Relaxed structures: IrPdNi2Si2

One point defect at a time was put into IrPdNi2Si2: Ni vacancy; Pd-on-Ni antisite. The perfect cell has 24 atoms. Its lattice was held, and the atoms relaxed.

A neutral Ni vacancy in IrPdNi2Si2 (P4mm), 24-atom cell, relaxed in r2SCAN:
{"group": "Imm2", "cell": {"a": 6.993, "b": 6.993, "c": 12.108}, "sites": [["Ir", "4d", 0, 0.2331, 0.1785], ["Ir", "4d", 0, 0.242, 0.6802], ["Ni", "2a", 0, 0, 0.0011], ["Ni", "2a", 0, 0, 0.5001], ["Ni", "2b", 0, 0.5, 0.0009], ["Ni", "8e", 0.2444, 0.2551, 0.4998], ["Pd", "4c", 0.2325, 0.5, 0.3203], ["Pd", "4c", 0.2417, 0.5, 0.8193], ["Si", "4c", 0.2301, 0.5, 0.6215], ["Si", "4c", 0.2453, 0.5, 0.1237], ["Si", "4d", 0, 0.2436, 0.8773], ["Si", "4d", 0, 0.2463, 0.3753]]}

A neutral Ni vacancy in IrPdNi2Si2 (P4mm), 24-atom cell, relaxed in PBEsol:
{"group": "Imm2", "cell": {"a": 6.967, "b": 6.967, "c": 12.1}, "sites": [["Ir", "4d", 0, 0.2323, 0.1785], ["Ir", "4d", 0, 0.2379, 0.6804], ["Ni", "2a", 0, 0, 0.0022], ["Ni", "2a", 0, 0, 0.4999], ["Ni", "2b", 0, 0.5, 0.9999], ["Ni", "8e", 0.2443, 0.2553, 0.4998], ["Pd", "4c", 0.2322, 0.5, 0.3204], ["Pd", "4c", 0.2404, 0.5, 0.8189], ["Si", "4c", 0.2266, 0.5, 0.6216], ["Si", "4c", 0.2431, 0.5, 0.1239], ["Si", "4d", 0, 0.2421, 0.8772], ["Si", "4d", 0, 0.2463, 0.3751]]}

A neutral Pd-on-Ni antisite in IrPdNi2Si2 (P4mm), 24-atom cell, relaxed in r2SCAN:
{"group": "Imm2", "cell": {"a": 6.993, "b": 6.993, "c": 12.108}, "sites": [["Ir", "4d", 0, 0.2402, 0.6816], ["Ir", "4d", 0, 0.2506, 0.18], ["Ni", "2a", 0, 0, 0.4997], ["Ni", "2a", 0, 0, 0.9991], ["Ni", "2b", 0, 0.5, 0.9997], ["Ni", "8e", 0.2453, 0.2552, 0], ["Pd", "2b", 0, 0.5, 0.4998], ["Pd", "4c", 0.245, 0.5, 0.8182], ["Pd", "4c", 0.2496, 0, 0.818], ["Si", "4c", 0.242, 0, 0.1259], ["Si", "4c", 0.2495, 0.5, 0.1243], ["Si", "4d", 0, 0.2403, 0.3737], ["Si", "4d", 0, 0.2479, 0.8757]]}

A neutral Pd-on-Ni antisite in IrPdNi2Si2 (P4mm), 24-atom cell, relaxed in PBEsol:
{"group": "Imm2", "cell": {"a": 6.967, "b": 6.967, "c": 12.1}, "sites": [["Ir", "4d", 0, 0.2433, 0.6815], ["Ir", "4d", 0, 0.2513, 0.18], ["Ni", "2a", 0, 0, 0.5002], ["Ni", "2a", 0, 0, 0.9992], ["Ni", "2b", 0, 0.5, 0.9997], ["Ni", "8e", 0.2454, 0.2551, 0.0001], ["Pd", "2b", 0, 0.5, 0.4991], ["Pd", "4c", 0.2457, 0.5, 0.8184], ["Pd", "4c", 0.2488, 0, 0.8178], ["Si", "4c", 0.2424, 0, 0.1261], ["Si", "4c", 0.2498, 0.5, 0.1246], ["Si", "4d", 0, 0.2405, 0.3735], ["Si", "4d", 0, 0.2483, 0.8755]]}
